Relaxed structures: IrBiTe

One point defect at a time was put into IrBiTe: Te vacancy; Ir vacancy. The perfect cell has 48 atoms. Its lattice was held, and the atoms relaxed.

A neutral Te vacancy in IrBiTe (P213), 48-atom cell, relaxed in r2SCAN:
{"group": "R3", "cell": {"a": 18.575, "c": 11.375}, "sites": [["Bi", "3a", 0, 0, 0.4105], ["Bi", "9b", 0.0048, 0.3774, 0.8758], ["Bi", "9b", 0.0052, 0.8793, 0.8708], ["Bi", "9b", 0.0391, 0.8294, 0.2102], ["Bi", "9b", 0.1677, 0.3369, 0.7026], ["Bi", "9b", 0.1728, 0.7095, 0.2117], ["Ir", "3a", 0, 0, 0.0044], ["Ir", "9b", 0.0018, 0.7479, 0.9952], ["Ir", "9b", 0.0031, 0.2475, 0.9972], ["Ir", "9b", 0.0804, 0.1715, 0.6617], ["Ir", "9b", 0.1669, 0.8331, 0.3384], ["Ir", "9b", 0.1688, 0.0808, 0.3332], ["Te", "9b", 0.0007, 0.5009, 0.6264], ["Te", "9b", 0.001, 0.6255, 0.1234], ["Te", "9b", 0.0427, 0.2103, 0.4566], ["Te", "9b", 0.1232, 0.0005, 0.1268], ["Te", "9b", 0.1655, 0.4578, 0.4563]]}

A neutral Te vacancy in IrBiTe (P213), 48-atom cell, relaxed in PBEsol:
{"group": "R3", "cell": {"a": 18.439, "c": 11.292}, "sites": [["Bi", "3a", 0, 0, 0.411], ["Bi", "9b", 0.0052, 0.3775, 0.8762], ["Bi", "9b", 0.0059, 0.8796, 0.8711], ["Bi", "9b", 0.0389, 0.8287, 0.2101], ["Bi", "9b", 0.1674, 0.3363, 0.7018], ["Bi", "9b", 0.174, 0.7099, 0.2125], ["Ir", "3a", 0, 0, 0.0054], ["Ir", "9b", 0.0021, 0.7474, 0.9946], ["Ir", "9b", 0.0035, 0.2472, 0.997], ["Ir", "9b", 0.0791, 0.1702, 0.6612], ["Ir", "9b", 0.1669, 0.833, 0.3393], ["Ir", "9b", 0.1692, 0.0806, 0.3326], ["Te", "9b", 0.0005, 0.5009, 0.6272], ["Te", "9b", 0.001, 0.6255, 0.1232], ["Te", "9b", 0.0429, 0.2099, 0.4561], ["Te", "9b", 0.1236, 0.001, 0.1265], ["Te", "9b", 0.1653, 0.4576, 0.4564]]}

A neutral Ir vacancy in IrBiTe (P213), 48-atom cell, relaxed in r2SCAN:
{"group": "R3", "cell": {"a": 18.575, "c": 11.375}, "sites": [["Bi", "3a", 0, 0, 0.3657], ["Bi", "9b", 0.0008, 0.5004, 0.3693], ["Bi", "9b", 0.0037, 0.3775, 0.8771], ["Bi", "9b", 0.0049, 0.877, 0.8798], ["Bi", "9b", 0.0403, 0.8306, 0.2095], ["Bi", "9b", 0.1712, 0.7104, 0.211], ["Ir", "9b", 0.0025, 0.7475, 0.9974], ["Ir", "9b", 0.0026, 0.2493, 0.9979], ["Ir", "9b", 0.0783, 0.1637, 0.6657], ["Ir", "9b", 0.1666, 0.8332, 0.3401], ["Ir", "9b", 0.1694, 0.0809, 0.3305], ["Te", "3a", 0, 0, 0.6238], ["Te", "9b", 0.0421, 0.2078, 0.4577], ["Te", "9b", 0.0421, 0.7085, 0.4586], ["Te", "9b", 0.1279, 0.002, 0.1215], ["Te", "9b", 0.1667, 0.3335, 0.9588], ["Te", "9b", 0.1668, 0.4582, 0.4592]]}

A neutral Ir vacancy in IrBiTe (P213), 48-atom cell, relaxed in PBEsol:
{"group": "R3", "cell": {"a": 18.439, "c": 11.292}, "sites": [["Bi", "3a", 0, 0, 0.365], ["Bi", "9b", 0.0009, 0.5004, 0.3684], ["Bi", "9b", 0.0043, 0.3778, 0.8774], ["Bi", "9b", 0.0058, 0.8788, 0.8821], ["Bi", "9b", 0.0401, 0.8302, 0.2097], ["Bi", "9b", 0.1717, 0.7106, 0.2114], ["Ir", "9b", 0, 0.5001, 0.0077], ["Ir", "9b", 0.0027, 0.7472, 0.9971], ["Ir", "9b", 0.0029, 0.2489, 0.9975], ["Ir", "9b", 0.0774, 0.1632, 0.6656], ["Ir", "9b", 0.1696, 0.0806, 0.3298], ["Te", "3a", 0, 0, 0.6245], ["Te", "9b", 0.0422, 0.2075, 0.4576], ["Te", "9b", 0.0423, 0.7082, 0.4583], ["Te", "9b", 0.1272, 0.0028, 0.1199], ["Te", "9b", 0.1667, 0.3335, 0.9593], ["Te", "9b", 0.1668, 0.4582, 0.4592]]}
